Computed properties of ScYAsSb (R3m)

This crystal was modelled from LaYAsSb (R3m) by replacing La by Sc.

Structure relaxed by r2SCAN in our DFT code. Relaxed separately: the hybrid HSE06 (our DFT code), PBEsol (our DFT code) and the machine-learned potential MACE-MPA-0.

Computing times, on virtual CPUs of a shared AMD EPYC server
Method | k-points | One run
r2SCAN (our DFT code) | 10×10×10 | 78 s on 1 CPU
PBEsol (our DFT code) | 10×10×10 | 58 s on 1 CPU
r2SCAN+D3(BJ) (our DFT code) | 10×10×10 | 43 s on 1 CPU
OFR2 (VASP) | 10×10×10 | not given
HISS (our DFT code) | 8×8×8 | 90 s on 6 CPUs
HSE06 (our DFT code) | 8×8×8 | 61 s on 6 CPUs
MACE-MPA-0 | n/a | under 1 s on 1 CPU
One run is the wall time to compute the 4-atom cell from scratch, at fixed geometry with those k-points, plus any analysis of its bands, orbitals and charges, which differs between methods.

HSE06 tends to make a metal's bands too wide and its moments too large, so a GGA is often nearer to measurement. The density of states is a broadened average over interpolated bands, and can be 20% or more from the value at the Fermi level itself.

data_ScYAsSb
_symmetry_space_group_name_H-M 'R3m'
_symmetry_Int_Tables_number 160
_cell_length_a 4.119
_cell_length_b 4.119
_cell_length_c 20.415
_cell_angle_alpha 90
_cell_angle_beta 90
_cell_angle_gamma 120
loop_
_atom_site_label
_atom_site_fract_x
_atom_site_fract_y
_atom_site_fract_z
As1 0 0 0.2603
Y1 0 0 0.5121
Sb1 0 0 0.7505
Sc1 0 0 0.9998

Property | Method and value
Formation energy (eV/atom) | r2SCAN gives −1.471, HSE06 gives −1.463, PBEsol gives −1.276, MACE-MPA-0 gives −1.232
Volume per atom (Å³) | r2SCAN gives 24.99, HSE06 gives 24.83, PBEsol gives 24.01, MACE-MPA-0 gives 25.10
Bulk modulus (GPa) | r2SCAN gives 75, HSE06 gives 76, PBEsol gives 77, MACE-MPA-0 gives 70
Density of states at E_F (states/eV per atom) | r2SCAN gives 0.13, HSE06 gives 0.11, PBEsol gives 0.17
Shear modulus (GPa) | r2SCAN gives 47, HSE06 gives 47, PBEsol gives 44, MACE-MPA-0 gives 42
Debye temperature from elasticity (K) | r2SCAN gives 332, HSE06 gives 331, PBEsol gives 318, MACE-MPA-0 gives 315

It has no band gap in r2SCAN, and the states at the Fermi level are mainly Sc d, Y d and Sb p. It has none in HISS or HSE06 either.

At 0 K, PBEsol finds no imaginary vibration at the zone centre.